Relaxed structures: Hf2SnGeO8

In Hf2SnGeO8, one Hf atom in 6 was replaced by Sc or Ta. All runs used one cell of 36 atoms, in which the atoms and the lattice relaxed.

Sc substituting for Hf in Hf2SnGeO8 (Immm), 1 in 6, relaxed in r2SCAN (VASP):
36
Lattice="0 0 6.6454 0 6.7142 0 -9.3602 3.3571 -3.3227" pbc="T T T"
O -6.205 6.714 -1.922
O -6.235 3.357 -1.308
O -1.443 1.263 0
Hf -7.801 3.357 0
Hf -4.663 3.357 0
Hf -1.519 3.357 0
O -7.683 5.442 0
O -4.779 5.44 0
O -1.443 5.451 0
Sn -9.357 6.714 0
Ge -6.235 6.714 0
Sn -3.115 6.714 0
O -7.683 7.986 0
O -4.779 7.988 0
O -6.235 3.357 1.308
O -0.021 3.357 1.33
O -3.12 3.357 1.371
O -6.205 6.714 1.922
O -3.127 6.714 2.011
O -0.005 6.714 1.963
O -4.574 2.092 3.323
O -1.685 2.087 3.323
Ge -9.345 3.357 3.323
Sn -6.26 3.357 3.323
Ge -3.125 3.357 3.323
O -7.922 4.612 3.323
O -4.574 4.622 3.323
O -1.685 4.627 3.323
Sc -7.804 6.714 3.323
Hf -4.724 6.714 3.323
Hf -1.578 6.714 3.323
O -7.922 8.816 3.323
O -3.127 6.714 4.635
O -0.005 6.714 4.683
O -3.12 3.357 5.275
O -0.021 3.357 5.316

Sc substituting for Hf in Hf2SnGeO8 (Immm), 1 in 6, relaxed in PBEsol (VASP):
36
Lattice="0 0 6.6515 0 6.7155 0 -9.3537 3.3578 -3.3257" pbc="T T T"
O -6.205 6.716 -1.931
O -6.231 3.358 -1.305
O -1.441 1.267 0
Hf -7.798 3.358 0
Hf -4.658 3.358 0
Hf -1.518 3.358 0
O -7.677 5.439 0
O -4.778 5.438 0
O -1.441 5.449 0
Sn -9.35 6.716 0
Ge -6.233 6.716 0
Sn -3.113 6.716 0
O -7.677 7.992 0
O -4.778 7.993 0
O -6.231 3.358 1.305
O -0.015 3.358 1.325
O -3.116 3.358 1.366
O -6.205 6.716 1.931
O -3.125 6.716 2.016
O -0.005 6.716 1.97
O -4.57 2.089 3.326
O -1.684 2.084 3.326
Ge -9.337 3.358 3.326
Sn -6.257 3.358 3.326
Ge -3.123 3.358 3.326
O -7.918 4.62 3.326
O -4.57 4.627 3.326
O -1.684 4.631 3.326
Sc -7.797 6.716 3.326
Hf -4.724 6.716 3.326
Hf -1.575 6.716 3.326
O -7.918 8.811 3.326
O -3.125 6.716 4.635
O -0.005 6.716 4.682
O -3.116 3.358 5.285
O -0.015 3.358 5.326

Sc substituting for Hf in Hf2SnGeO8 (Immm), 1 in 6, relaxed in PBE (CP2K):
36
Lattice="0 0 6.7138 0 6.7924 0 -9.4721 3.3962 -3.3569" pbc="T T T"
O -6.276 6.792 -1.973
O -6.31 3.396 -1.299
O -1.462 1.288 0
Hf -7.892 3.396 0
Hf -4.72 3.396 0
Hf -1.534 3.396 0
O -7.777 5.495 0
O -4.833 5.493 0
O -1.462 5.504 0
Sn -9.469 6.792 0
Ge -6.309 6.792 0
Sn -3.152 6.792 0
O -7.777 8.09 0
O -4.833 8.092 0
O -6.31 3.396 1.299
O -0.025 3.396 1.322
O -3.158 3.396 1.353
O -6.276 6.792 1.973
O -0.005 6.792 2.016
O -3.162 6.792 2.053
O -4.633 2.106 3.357
O -1.704 2.101 3.357
Ge -9.454 3.396 3.357
Sn -6.337 3.396 3.357
Ge -3.163 3.396 3.357
O -8.016 4.678 3.357
O -4.633 4.686 3.357
O -1.704 4.692 3.357
Sc -7.899 6.792 3.357
Hf -4.778 6.792 3.357
Hf -1.598 6.792 3.357
O -8.016 8.907 3.357
O -3.162 6.792 4.66
O -0.005 6.792 4.698
O -3.158 3.396 5.361
O -0.025 3.396 5.392

Ta substituting for Hf in Hf2SnGeO8 (Immm), 1 in 6, relaxed in r2SCAN (VASP):
36
Lattice="0 0 6.6702 0 6.6795 0 -9.3677 3.3398 -3.3351" pbc="T T T"
O -9.312 6.68 -2.038
O -6.304 6.68 -1.99
O -9.364 3.34 -1.381
O -6.248 3.34 -1.322
O -1.445 1.267 0
Hf -7.81 3.34 0
Hf -4.681 3.34 0
Hf -1.561 3.34 0
O -7.697 5.414 0
O -4.808 5.421 0
O -1.445 5.412 0
Sn -9.361 6.679 0
Ge -6.263 6.68 0
Sn -3.132 6.68 0
Ge -0.023 6.68 0
O -7.697 7.945 0
O -4.808 7.938 0
O -6.248 3.34 1.322
O -9.364 3.34 1.381
O -3.113 3.34 1.364
O -9.312 6.68 2.038
O -6.304 6.68 1.99
O -3.13 6.68 2.02
O -4.566 2.073 3.335
O -1.673 2.08 3.335
Sn -6.226 3.34 3.335
Ge -3.115 3.34 3.335
O -7.903 4.643 3.335
O -4.566 4.606 3.335
O -1.673 4.6 3.335
Ta -7.8 6.68 3.335
Hf -4.691 6.68 3.335
Hf -1.564 6.679 3.335
O -7.903 8.716 3.335
O -3.13 6.68 4.65
O -3.113 3.34 5.306

Ta substituting for Hf in Hf2SnGeO8 (Immm), 1 in 6, relaxed in PBEsol (VASP):
36
Lattice="0 0 6.6831 0 6.6827 0 -9.3646 3.3413 -3.3415" pbc="T T T"
O -9.304 6.683 -2.049
O -6.309 6.683 -2.005
O -9.36 3.341 -1.377
O -6.246 3.341 -1.32
O -1.443 1.272 0
Hf -7.808 3.341 0
Hf -4.68 3.341 0
Hf -1.565 3.341 0
O -7.691 5.414 0
O -4.812 5.421 0
O -1.443 5.411 0
Sn -9.358 6.683 0
Ge -6.262 6.683 0
Sn -3.132 6.683 0
Ge -0.023 6.683 0
O -4.812 7.944 0
O -7.691 7.951 0
O -6.246 3.341 1.32
O -9.36 3.341 1.377
O -3.111 3.341 1.36
O -9.304 6.683 2.049
O -6.309 6.683 2.005
O -3.129 6.683 2.029
O -4.562 2.07 3.342
O -1.672 2.078 3.342
Sn -6.224 3.341 3.342
Ge -3.114 3.341 3.342
O -7.901 4.65 3.342
O -4.562 4.613 3.342
O -1.672 4.605 3.342
Ta -7.798 6.683 3.342
Hf -4.687 6.683 3.342
Hf -1.56 6.683 3.342
O -7.901 8.715 3.342
O -3.129 6.683 4.654
O -3.111 3.341 5.323

Ta substituting for Hf in Hf2SnGeO8 (Immm), 1 in 6, relaxed in PBE (CP2K):
36
Lattice="0 0 6.7608 0 6.7568 0 -9.4889 3.3784 -3.3804" pbc="T T T"
O -9.416 6.757 -2.104
O -6.406 6.757 -2.072
O -9.485 3.378 -1.358
O -6.327 3.378 -1.313
O -1.469 1.295 0
Hf -7.907 3.378 0
Hf -4.75 3.378 0
Hf -1.59 3.378 0
O -7.797 5.466 0
O -4.874 5.475 0
O -1.469 5.462 0
Sn -9.479 6.757 0
Ge -6.348 6.757 0
Sn -3.176 6.757 0
Ge -0.025 6.757 0
O -7.797 8.047 0
O -4.874 8.039 0
O -6.327 3.378 1.313
O -3.151 3.378 1.343
O -9.485 3.378 1.358
O -9.416 6.757 2.104
O -6.406 6.757 2.072
O -3.173 6.757 2.077
O -4.628 2.085 3.38
O -1.688 2.094 3.38
Sn -6.308 3.378 3.38
Ge -3.155 3.378 3.38
O -7.995 4.715 3.38
O -4.628 4.672 3.38
O -1.688 4.662 3.38
Ta -7.905 6.757 3.38
Hf -4.736 6.757 3.38
Hf -1.58 6.757 3.38
O -7.995 8.799 3.38
O -3.173 6.757 4.684
O -3.151 3.378 5.418
